Relaxed structures: Mg2ScSbO6

One point defect at a time was put into Mg2ScSbO6: Mg vacancy (site 2 of 2); Sb vacancy; Sc interstitial. The perfect cell has 40 atoms. Its lattice was held, and the atoms relaxed.

A neutral Mg vacancy (site 2 of 2) in Mg2ScSbO6 (R3), 40-atom cell, spin-polarized, relaxed in r2SCAN:
{"group": "R3", "cell": {"a": 10.41, "c": 14.034}, "sites": [["Mg", "3a", 0, 0, 0.0035], ["Mg", "9b", 0.1669, 0.8321, 0.8384], ["Mg", "9b", 0.169, 0.3389, 0.3348], ["O", "9b", 0.016, 0.348, 0.2278], ["O", "9b", 0.0176, 0.8479, 0.226], ["O", "9b", 0.0206, 0.683, 0.7267], ["O", "9b", 0.0237, 0.1847, 0.7237], ["O", "9b", 0.1384, 0.6777, 0.2316], ["O", "9b", 0.1552, 0.0002, 0.3832], ["O", "9b", 0.1562, 0.1496, 0.8975], ["O", "9b", 0.1639, 0.4797, 0.7268], ["Sb", "3a", 0, 0, 0.305], ["Sb", "9b", 0.1687, 0.83, 0.6325], ["Sc", "3a", 0, 0, 0.7912], ["Sc", "9b", 0.1692, 0.344, 0.1235]]}

A neutral Mg vacancy (site 2 of 2) in Mg2ScSbO6 (R3), 40-atom cell, spin-polarized, relaxed in PBEsol:
{"group": "R3", "cell": {"a": 10.427, "c": 14.017}, "sites": [["Mg", "3a", 0, 0, 0.0043], ["Mg", "9b", 0.167, 0.8322, 0.8389], ["Mg", "9b", 0.1687, 0.8299, 0.3346], ["O", "9b", 0.0172, 0.3468, 0.228], ["O", "9b", 0.0182, 0.8472, 0.2257], ["O", "9b", 0.0209, 0.683, 0.7273], ["O", "9b", 0.0229, 0.1843, 0.7248], ["O", "9b", 0.14, 0.677, 0.231], ["O", "9b", 0.1555, 0.1484, 0.8973], ["O", "9b", 0.1559, 0.0019, 0.3825], ["O", "9b", 0.1626, 0.4793, 0.7271], ["Sb", "3a", 0, 0, 0.3017], ["Sb", "9b", 0.1686, 0.8307, 0.6321], ["Sc", "3a", 0, 0, 0.7913], ["Sc", "9b", 0.1707, 0.3441, 0.1243]]}

A neutral Sb vacancy in Mg2ScSbO6 (R3), 40-atom cell, spin-polarized, relaxed in r2SCAN:
{"group": "R3", "cell": {"a": 10.41, "c": 14.034}, "sites": [["Mg", "3a", 0, 0, 0.4978], ["Mg", "3a", 0, 0, 0.9981], ["Mg", "9b", 0.0056, 0.4988, 0.5019], ["Mg", "9b", 0.0065, 0.5024, 0.9987], ["O", "9b", 0.013, 0.1602, 0.4088], ["O", "9b", 0.0148, 0.8136, 0.2303], ["O", "9b", 0.0161, 0.3426, 0.2293], ["O", "9b", 0.0192, 0.1852, 0.7233], ["O", "9b", 0.021, 0.6875, 0.7228], ["O", "9b", 0.1543, 0.674, 0.2291], ["O", "9b", 0.1591, 0.1471, 0.8947], ["O", "9b", 0.1661, 0.4808, 0.7255], ["Sb", "9b", 0.1667, 0.3336, 0.6296], ["Sc", "3a", 0, 0, 0.7872], ["Sc", "9b", 0.0005, 0.504, 0.7868]]}

A neutral Sb vacancy in Mg2ScSbO6 (R3), 40-atom cell, spin-polarized, relaxed in PBEsol:
{"group": "R3", "cell": {"a": 10.427, "c": 14.017}, "sites": [["Mg", "3a", 0, 0, 0.4951], ["Mg", "3a", 0, 0, 0.9977], ["Mg", "9b", 0.0046, 0.5004, 0.5029], ["Mg", "9b", 0.0088, 0.5029, 0.9996], ["O", "9b", 0.0107, 0.1623, 0.4114], ["O", "9b", 0.0156, 0.3413, 0.2294], ["O", "9b", 0.0175, 0.8131, 0.2298], ["O", "9b", 0.0196, 0.1847, 0.723], ["O", "9b", 0.0201, 0.6866, 0.7223], ["O", "9b", 0.1547, 0.6735, 0.2276], ["O", "9b", 0.1579, 0.1456, 0.8937], ["O", "9b", 0.1673, 0.4809, 0.7257], ["Sb", "9b", 0.1667, 0.8328, 0.6291], ["Sc", "3a", 0, 0, 0.7862], ["Sc", "9b", 0.0044, 0.506, 0.7877]]}

A neutral Sc interstitial in Mg2ScSbO6 (R3), 40-atom cell, relaxed in r2SCAN:
{"group": "R3", "cell": {"a": 10.41, "c": 14.034}, "sites": [["Mg", "3a", 0, 0, 0.5255], ["Mg", "3a", 0, 0, 0.9715], ["Mg", "9b", 0.009, 0.5063, 0.5011], ["Mg", "9b", 0.1657, 0.8314, 0.3306], ["O", "9b", 0.0019, 0.3453, 0.8998], ["O", "9b", 0.0168, 0.8252, 0.2178], ["O", "9b", 0.02, 0.681, 0.7191], ["O", "9b", 0.0212, 0.1634, 0.4122], ["O", "9b", 0.0217, 0.1916, 0.7243], ["O", "9b", 0.1598, 0.1445, 0.8856], ["O", "9b", 0.1621, 0.6767, 0.2347], ["O", "9b", 0.1684, 0.0116, 0.0585], ["Sb", "3a", 0, 0, 0.3327], ["Sb", "9b", 0.1671, 0.336, 0.6274], ["Sc", "3a", 0, 0, 0.1543], ["Sc", "3a", 0, 0, 0.7778], ["Sc", "9b", 0.1654, 0.8268, 0.1252]]}

A neutral Sc interstitial in Mg2ScSbO6 (R3), 40-atom cell, relaxed in PBEsol:
{"group": "R3", "cell": {"a": 10.427, "c": 14.017}, "sites": [["Mg", "3a", 0, 0, 0.526], ["Mg", "3a", 0, 0, 0.9712], ["Mg", "9b", 0.0079, 0.5061, 0.501], ["Mg", "9b", 0.1657, 0.8317, 0.3314], ["O", "9b", 0.0029, 0.3467, 0.8997], ["O", "9b", 0.0177, 0.8274, 0.218], ["O", "9b", 0.0203, 0.6798, 0.7192], ["O", "9b", 0.0205, 0.1638, 0.4133], ["O", "9b", 0.0219, 0.1909, 0.7243], ["O", "9b", 0.159, 0.1441, 0.8844], ["O", "9b", 0.162, 0.6785, 0.2343], ["O", "9b", 0.1679, 0.0112, 0.0592], ["Sb", "3a", 0, 0, 0.3326], ["Sb", "9b", 0.1671, 0.336, 0.6265], ["Sc", "3a", 0, 0, 0.154], ["Sc", "3a", 0, 0, 0.7772], ["Sc", "9b", 0.1655, 0.8275, 0.1251]]}
